Trigonal Ge7SeTe6 from first principles

The starting structure is that of GeTe (R3m), with 1/7 of the Te replaced by Se in one ordered arrangement.

Method
VASP relaxed the cell in r2SCAN, with PBE PAW potentials (Ge_d, Se, Te), a 500 eV cutoff, Gaussian smearing of 0.02 eV. That geometry also served for the hybrid HSE06@PBE (GPAW). A copy was also relaxed with PBEsol (VASP).

Computing times, on virtual CPUs of a shared AMD EPYC server
Method | k-points | One run
r2SCAN (VASP) | 4×4×4 | not given
r2SCAN (GPAW) | 4×4×4 | 6 min on 6 CPUs
PBEsol (VASP) | 4×4×4 | not given
SCAN (GPAW) | 4×4×4 | 5.6 min on 8 CPUs
HSE06@PBE (GPAW) | 2×2×2 | 81 s on 2 CPUs
One run is the wall time to compute the 14-atom cell from scratch, at fixed geometry with those k-points, plus any analysis of its bands, orbitals and charges, which differs between methods.

Spin-orbit coupling is left out of the properties listed below, though the crystal holds Te.

Structure
The crystal is trigonal (R3). Its primitive cell in extended XYZ format, in Å:
14
Lattice="0 -6.3341 3.683 5.4855 3.167 3.683 -5.4855 3.167 3.683" pbc="T T T"
Ge 0 0 11.002
Ge -2.242 -0.431 7.27
Ge 0.747 2.157 7.27
Ge -1.57 1.785 3.583
Ge 1.494 -1.726 7.27
Ge -0.761 -2.252 3.583
Ge 2.331 0.467 3.583
Se 0 0 5.983
Te 3.101 2.7 5.796
Te 0.788 -4.036 5.796
Te 3.91 -1.33 5.853
Te -3.889 1.336 5.796
Te -0.803 4.051 5.853
Te -3.106 -2.721 5.853

Stability
The polar vibrations of monochalcogenides of Ge, Sn or Pb are sensitive to the pseudopotential, the basis and, with a narrow gap or none, the k-mesh. Under one functional, two programs can differ on them by tens of cm⁻¹, and even on whether the cell is stable, so a difference between methods needn't come from the functional. At 0 K, local-orbital PBEsol in the program CP2K finds no imaginary vibration at the zone centre.

Properties
Property | r2SCAN | HSE06@PBE | PBEsol
Band gap (eV) | 0.61 | 0.79 | 0.42
Formation energy (eV/atom) | −0.048 | n/a | −0.111
Volume per atom (Å³) | 27.42 | n/a | 25.54
Harmonic-mean electron mass (m_e) | 0.196 | n/a | n/a
Harmonic-mean hole mass (m_e) | 0.21 | n/a | 0.13

In r2SCAN the gap is indirect; the valence edge is mainly Te p and Ge s; the conduction edge is mainly Ge p.